Computed properties of Ti2Pt2Se3STe4 (P1)

Ti2Pt2Se3STe4 was derived from ZrPtSe2Te2 (Cm; itself made from PtSe2 by substitution) by replacing Zr by Ti, then replacing 25% of the Se by S in an ordered pattern.

How was it computed?
We optimised the atoms and lattice with plane-wave r2SCAN+rVV10 in VASP. For comparison we relaxed it with rev-vdW-DF2 (VASP).

Computing times, on virtual CPUs of a shared Intel Xeon server
Method | k-points | One run
r2SCAN+rVV10 (VASP) | 6×6×5 | 7 min on 16 CPUs
rev-vdW-DF2 (VASP) | 6×6×5 | 3.7 min on 16 CPUs
One run is the wall time to compute the 12-atom cell from scratch, at fixed geometry with those k-points, plus any analysis of its bands, orbitals and charges, which differs between methods.

The formation energy's elemental references include the S8 molecule. The density of states is a broadened average over interpolated bands, and can be 20% or more from the value at the Fermi level itself.

Where are the atoms?
Triclinic, P1 (No. 1), with a = 7.119 Å, b = 7.161 Å, c = 7.321 Å, α = 104.5°, β = 104.0°, γ = 118.3°
S (0.455, 0.206, 0.671)
Se (0.963, 0.692, 0.172), (0.029, 0.296, 0.337), (0.528, 0.798, 0.836)
Ti (0.048, 0.028, 0.472), (0.536, 0.519, 0.962)
Te (0.550, 0.781, 0.336), (0.044, 0.280, 0.836), (0.945, 0.716, 0.671), (0.443, 0.215, 0.170)
Pt (0.979, 0.985, 0.018), (0.480, 0.485, 0.518)

What does the calculation predict?
Property | Method and value
Formation energy (eV/atom) | r2SCAN+rVV10 gives −0.777, rev-vdW-DF2 gives −0.690
Volume per atom (Å³) | r2SCAN+rVV10 gives 24.01, rev-vdW-DF2 gives 23.35
Density of states within 0.4 eV of E_F (states/eV per atom) | r2SCAN+rVV10 gives 0.23, rev-vdW-DF2 gives 0.30

It has no band gap in r2SCAN+rVV10, and the states at the Fermi level are mainly Te p and Pt d.

What is known of its stability?
Its r2SCAN+rVV10 energy of mixing from TiPtSe2Te2 and TiPtS2Te2 in the Cm structure is −5 meV/atom.